Relaxed structures: BaS

The amount of N in BaS was varied, by putting it in place of one S atom in cells of 32, 16 and 8 atoms. In each cell the atoms and the lattice relaxed.

BaS (Fm-3m), relaxed in PBE (our DFT code):
{"group": "Fm-3m", "cell": {"a": 6.428}, "sites": [["Ba", "4a", 0, 0, 0], ["S", "4b", 0, 0, 0.5]]}

BaS (Fm-3m), relaxed in PBE+D3 (GPAW):
{"group": "Fm-3m", "cell": {"a": 6.399}, "sites": [["Ba", "4a", 0, 0, 0], ["S", "4b", 0, 0, 0.5]]}

N substituting for S in BaS (Fm-3m), 6.25% N, spin-polarized, relaxed in PBE (our DFT code):
{"group": "Im-3m", "cell": {"a": 12.785}, "sites": [["Ba", "8c", 0.25, 0.25, 0.25], ["Ba", "12d", 0, 0.25, 0.5], ["Ba", "12e", 0, 0, 0.24], ["N", "2a", 0, 0, 0], ["S", "6b", 0, 0, 0.5], ["S", "24h", 0, 0.2489, 0.2489]]}

N substituting for S in BaS (Fm-3m), 6.25% N, spin-polarized, relaxed in r2SCAN (our DFT code):
{"group": "Im-3m", "cell": {"a": 12.777}, "sites": [["Ba", "8c", 0.25, 0.25, 0.25], ["Ba", "12d", 0, 0.25, 0.5], ["Ba", "12e", 0, 0, 0.2399], ["N", "2a", 0, 0, 0], ["S", "6b", 0, 0, 0.5], ["S", "24h", 0, 0.2489, 0.2489]]}

N substituting for S in BaS (Fm-3m), 12.5% N, spin-polarized, relaxed in PBE (our DFT code):
{"group": "Fm-3m", "cell": {"a": 12.713}, "sites": [["Ba", "8c", 0.25, 0.25, 0.25], ["Ba", "24e", 0, 0, 0.2576], ["N", "4b", 0, 0, 0.5], ["S", "4a", 0, 0, 0], ["S", "24d", 0, 0.25, 0.25]]}

N substituting for S in BaS (Fm-3m), 12.5% N, spin-polarized, relaxed in r2SCAN (our DFT code):
{"group": "Fm-3m", "cell": {"a": 12.705}, "sites": [["Ba", "8c", 0.25, 0.25, 0.25], ["Ba", "24e", 0, 0, 0.2577], ["N", "4b", 0, 0, 0.5], ["S", "4a", 0, 0, 0], ["S", "24d", 0, 0.25, 0.25]]}

N substituting for S in BaS (Fm-3m), 25% N, spin-polarized, relaxed in PBE (our DFT code):
{"group": "R3m", "cell": {"a": 8.976, "c": 11.002}, "sites": [["Ba", "3a", 0, 0, 0.0028], ["Ba", "9b", 0.0238, 0.5119, 0.0161], ["N", "3a", 0, 0, 0.4586], ["S", "9b", 0, 0.5, 0.5026]]}

N substituting for S in BaS (Fm-3m), 25% N, spin-polarized, relaxed in PBE+D3 (GPAW):
{"group": "R3m", "cell": {"a": 8.932, "c": 10.917}, "sites": [["Ba", "3a", 0, 0, 0.0023], ["Ba", "9b", 0.1773, 0.3546, 0.323], ["N", "3a", 0, 0, 0.5395], ["S", "9b", 0.0002, 0.5001, 0.5024]]}
